Relaxed structures: Si

In pure Si, every Si atom was replaced by C or Ge. Each began in the structure of Si, and the atoms and the lattice relaxed within its symmetry.

C (P63/mmc), relaxed in LDA (SIESTA):
{"group": "P6_3/mmc", "cell": {"a": 2.502, "c": 4.163}, "sites": [["C", "4f", "1/3", "2/3", 0.0628]]}
